Nb2Ta2Co6AgIr (R3m)

This crystal was derived from TiTaCo3Cu (R3m; itself made from TaCo2 by substitution) by replacing Cu by Ir, then replacing Ti by Nb, then making a 1 + 1 superlattice of Ir and Ag (0001) planes ({111} on the underlying cubic axes).

Method
The geometry is from r2SCAN (our DFT code, 500 eV cutoff) under symmetry constraints. Values from the hybrid HSE06 (our DFT code), PBEsol (our DFT code) and the machine-learned potential MACE-MPA-0 follow a separate relaxation.

Computing times, on virtual CPUs of a shared Intel Xeon server
Method | k-points | One run
r2SCAN (our DFT code) | 7×7×7 | 4.7 min on 1 CPU
r2SCAN (VASP) | 7×7×7 | not given
PBEsol (our DFT code) | 7×7×7 | 1.7 min on 2 CPUs
r2SCAN+rVV10 (our DFT code) | 7×7×7 | 2.5 min on 1 CPU
HSE06 (our DFT code) | 7×7×7 | 2.4 min on 12 CPUs
MACE-MPA-0 | n/a | under 1 s on 1 CPU
PBEsol+DMFT (w2dynamics) | 8×8×8 | not given
One run is the wall time to compute the 12-atom cell from scratch, at fixed geometry with those k-points, plus any analysis of its bands, orbitals and charges, which differs between methods. DMFT's k-points and times are for primitive cells, which can have fewer atoms, and one run covers its bands and all the iterations of its loop.

The properties listed below are for a state with no moment on Co. HSE06 tends to make a metal's bands too wide and its moments too large, so a GGA is often nearer to measurement. The density of states is a broadened average over interpolated bands, and can be 20% or more from the value at the Fermi level itself.

Structure
The crystal is trigonal (R3m). Its primitive cell in extended XYZ format, in Å:
12
Lattice="4.802 0 0 -2.401 4.1587 0 -2.401 1.3862 8.1057" pbc="T T T"
Nb 0 2.772 4.176
Nb 2.401 1.386 7.86
Co 2.401 2.786 2.556
Co 0 1.368 6.56
Co 1.189 0.686 2.556
Co 1.216 3.475 6.56
Co 3.613 0.686 2.556
Co -1.216 3.475 6.56
Ag 2.401 1.386 0.504
Ir -2.401 4.159 4.56
Ta 0 2.772 1.28
Ta 2.401 1.386 4.934

Stability
At 0 K, PBEsol finds it unstable, with imaginary vibration at the zone centre (down to 87i cm⁻¹). In r2SCAN it is unstable against its elements.

Properties
Method | Formation energy (eV/atom) | Volume per atom (Å³) | Bulk modulus (GPa) | Density of states within 0.4 eV of E_F (states/eV per atom)
r2SCAN | 0.061 | 13.49 | n/a | 1.27
HSE06 | 0.328 | 13.56 | n/a | 0.56
PBEsol | −0.099 | 13.29 | n/a | 1.36
MACE-MPA-0 | −0.066 | 13.72 | 222 | n/a

It has no band gap in r2SCAN. It has none in HSE06 either. Dynamical mean-field theory (PBEsol+DMFT in w2dynamics; U = 7.3 eV and J = 0.88 eV on Co d; U = 3 eV and J = 0.48 eV on Nb d) describes the paramagnet at 600 K. Such results depend on U and J. The paramagnet is a Fermi liquid. It has a mass enhancement of 1.3 and no large unscreened d moment.